Relaxed structures: Ga7AlSb8

One point defect at a time was put into Ga7AlSb8: Ga vacancy (site 3 of 5); Al-on-Ga antisite (site 3 of 5). The perfect cell has 32 atoms. Its lattice was held, and the atoms relaxed.

Ga7AlSb8 (Pmm2), relaxed in r2SCAN+D3(BJ)-ATM:
{"group": "Pmm2", "cell": {"a": 4.327, "b": 8.656, "c": 12.193}, "sites": [["Al", "1d", 0.5, 0.5, 0.0003], ["Ga", "1c", 0.5, 0, 0.4999], ["Ga", "1c", 0.5, 0, 0.9997], ["Ga", "1d", 0.5, 0.5, 0.5001], ["Ga", "2g", 0, 0.2493, 0.7494], ["Ga", "2g", 0, 0.2494, 0.2505], ["Sb", "1a", 0, 0, 0.1249], ["Sb", "1a", 0, 0, 0.6244], ["Sb", "1b", 0, 0.5, 0.1262], ["Sb", "1b", 0, 0.5, 0.6251], ["Sb", "2h", 0.5, 0.2492, 0.8744], ["Sb", "2h", 0.5, 0.2498, 0.3753]]}

A neutral Ga vacancy (site 3 of 5) in Ga7AlSb8 (Pmm2), 32-atom cell, relaxed in r2SCAN:
{"group": "Amm2", "cell": {"a": 8.691, "b": 8.691, "c": 24.493}, "sites": [["Al", "2b", 0.5, 0, 0.0005], ["Al", "2b", 0.5, 0, 0.5002], ["Ga", "2a", 0, 0, 0.0018], ["Ga", "2a", 0, 0, 0.25], ["Ga", "2a", 0, 0, 0.4979], ["Ga", "2a", 0, 0, 0.7483], ["Ga", "2b", 0.5, 0, 0.2509], ["Ga", "8f", 0.2513, 0.2421, 0.6282], ["Ga", "8f", 0.2557, 0.2473, 0.8719], ["Sb", "4c", 0.2487, 0, 0.9371], ["Sb", "4c", 0.2502, 0, 0.1874], ["Sb", "4c", 0.2525, 0, 0.435], ["Sb", "4c", 0.2683, 0, 0.6954], ["Sb", "4d", 0, 0.2452, 0.5639], ["Sb", "4d", 0, 0.2485, 0.812], ["Sb", "4e", 0.5, 0.2329, 0.8051], ["Sb", "4e", 0.5, 0.2495, 0.564]]}

A neutral Ga vacancy (site 3 of 5) in Ga7AlSb8 (Pmm2), 32-atom cell, relaxed in PBEsol:
{"group": "Amm2", "cell": {"a": 8.665, "b": 8.664, "c": 24.377}, "sites": [["Al", "2b", 0.5, 0, 0.5001], ["Al", "2b", 0.5, 0, 0.9994], ["Ga", "2a", 0, 0, 0.2534], ["Ga", "2a", 0, 0, 0.5031], ["Ga", "2a", 0, 0, 0.75], ["Ga", "2a", 0, 0, 0.9971], ["Ga", "2b", 0.5, 0, 0.7473], ["Ga", "8f", 0.2519, 0.2401, 0.3709], ["Ga", "8f", 0.2574, 0.246, 0.129], ["Sb", "4c", 0.2478, 0, 0.0629], ["Sb", "4c", 0.2514, 0, 0.8122], ["Sb", "4c", 0.2533, 0, 0.5662], ["Sb", "4c", 0.2776, 0, 0.3019], ["Sb", "4d", 0, 0.2433, 0.4353], ["Sb", "4d", 0, 0.2471, 0.1885], ["Sb", "4e", 0.5, 0.2227, 0.1975], ["Sb", "4e", 0.5, 0.2492, 0.4355]]}

A neutral Ga vacancy (site 3 of 5) in Ga7AlSb8 (Pmm2), 32-atom cell, relaxed in r2SCAN+D3(BJ)-ATM:
{"group": "Amm2", "cell": {"a": 8.656, "b": 8.654, "c": 24.386}, "sites": [["Al", "2b", 0.5, 0, 0.0006], ["Al", "2b", 0.5, 0, 0.5001], ["Ga", "2a", 0, 0, 0.0022], ["Ga", "2a", 0, 0, 0.25], ["Ga", "2a", 0, 0, 0.4976], ["Ga", "2a", 0, 0, 0.7479], ["Ga", "2b", 0.5, 0, 0.2514], ["Ga", "8f", 0.2515, 0.2415, 0.6285], ["Ga", "8f", 0.2562, 0.2469, 0.8716], ["Sb", "4c", 0.2485, 0, 0.9371], ["Sb", "4c", 0.2505, 0, 0.1875], ["Sb", "4c", 0.2529, 0, 0.4346], ["Sb", "4c", 0.2709, 0, 0.6962], ["Sb", "4d", 0, 0.2445, 0.5641], ["Sb", "4d", 0, 0.2482, 0.8119], ["Sb", "4e", 0.5, 0.2301, 0.8043], ["Sb", "4e", 0.5, 0.2493, 0.5641]]}

A neutral Al-on-Ga antisite (site 3 of 5) in Ga7AlSb8 (Pmm2), 32-atom cell, relaxed in r2SCAN:
32
Lattice="8.6907 0 0 0 8.6912 0 -4.3454 0 12.2463" pbc="T T T"
Ga 4.345 0 0.002
Al 0 4.346 0.003
Al 4.345 4.346 0.005
Sb 2.168 0 1.526
Sb 6.523 0 1.526
Sb 2.172 4.346 1.545
Sb 6.519 4.346 1.545
Ga 2.17 2.165 3.065
Ga 6.521 2.165 3.065
Ga 2.17 6.526 3.065
Ga 6.521 6.526 3.065
Sb 0 2.171 4.597
Sb 4.345 2.164 4.588
Sb 0 6.52 4.597
Sb 4.345 6.528 4.588
Ga 0 0 6.122
Ga 4.345 0 6.12
Ga 0 4.346 6.127
Al 4.345 4.346 6.124
Sb -2.173 0 7.647
Sb 2.173 0 7.647
Sb -2.165 4.346 7.662
Sb 2.165 4.346 7.662
Ga -2.169 2.165 9.181
Ga 2.169 2.165 9.181
Ga -2.169 6.527 9.181
Ga 2.169 6.527 9.181
Sb 0 2.163 10.714
Sb 4.345 2.167 10.707
Sb 0 6.528 10.714
Sb 4.345 6.524 10.707
Ga 4.345 0 12.237

A neutral Al-on-Ga antisite (site 3 of 5) in Ga7AlSb8 (Pmm2), 32-atom cell, relaxed in PBEsol:
32
Lattice="8.6638 0 0 0 8.6648 0 -4.3319 0 12.1886" pbc="T T T"
Ga 4.332 0 0.004
Al 0 4.332 0.003
Al 4.332 4.332 0.004
Sb 2.16 0 1.519
Sb 6.504 0 1.519
Sb 2.166 4.332 1.541
Sb 6.498 4.332 1.541
Ga 2.162 2.158 3.05
Ga 6.501 2.158 3.05
Ga 2.162 6.507 3.05
Ga 6.501 6.507 3.05
Sb 0 2.164 4.575
Sb 4.332 2.155 4.565
Sb 0 6.5 4.575
Sb 4.332 6.51 4.565
Ga 0 0 6.093
Ga 4.332 0 6.091
Ga 0 4.332 6.097
Al 4.332 4.332 6.095
Sb -2.166 0 7.61
Sb 2.166 0 7.61
Sb -2.156 4.332 7.627
Sb 2.156 4.332 7.627
Ga -2.162 2.158 9.138
Ga 2.162 2.158 9.138
Ga -2.162 6.507 9.138
Ga 2.162 6.507 9.138
Sb 0 2.154 10.663
Sb 4.332 2.16 10.655
Sb 0 6.511 10.663
Sb 4.332 6.505 10.655
Ga 4.332 0 12.178

A neutral Al-on-Ga antisite (site 3 of 5) in Ga7AlSb8 (Pmm2), 32-atom cell, relaxed in r2SCAN+D3(BJ)-ATM:
32
Lattice="8.6541 0 0 0 8.6558 0 -4.3271 0 12.193" pbc="T T T"
Ga 4.327 0 0.003
Al 0 4.328 0.004
Al 4.327 4.328 0.005
Sb 2.158 0 1.519
Sb 6.496 0 1.519
Sb 2.163 4.328 1.54
Sb 6.491 4.328 1.54
Ga 2.16 2.156 3.051
Ga 6.494 2.156 3.051
Ga 2.16 6.5 3.051
Ga 6.494 6.5 3.051
Sb 0 2.162 4.577
Sb 4.327 2.154 4.568
Sb 0 6.493 4.577
Sb 4.327 6.501 4.568
Ga 0 0 6.095
Ga 4.327 0 6.093
Ga 0 4.328 6.1
Al 4.327 4.328 6.097
Sb -2.163 0 7.613
Sb 2.163 0 7.613
Sb -2.155 4.328 7.629
Sb 2.155 4.328 7.629
Ga -2.159 2.156 9.141
Ga 2.159 2.156 9.141
Ga -2.159 6.5 9.141
Ga 2.159 6.5 9.141
Sb 0 2.154 10.668
Sb 4.327 2.159 10.659
Sb 0 6.502 10.668
Sb 4.327 6.497 10.659
Ga 4.327 0 12.183
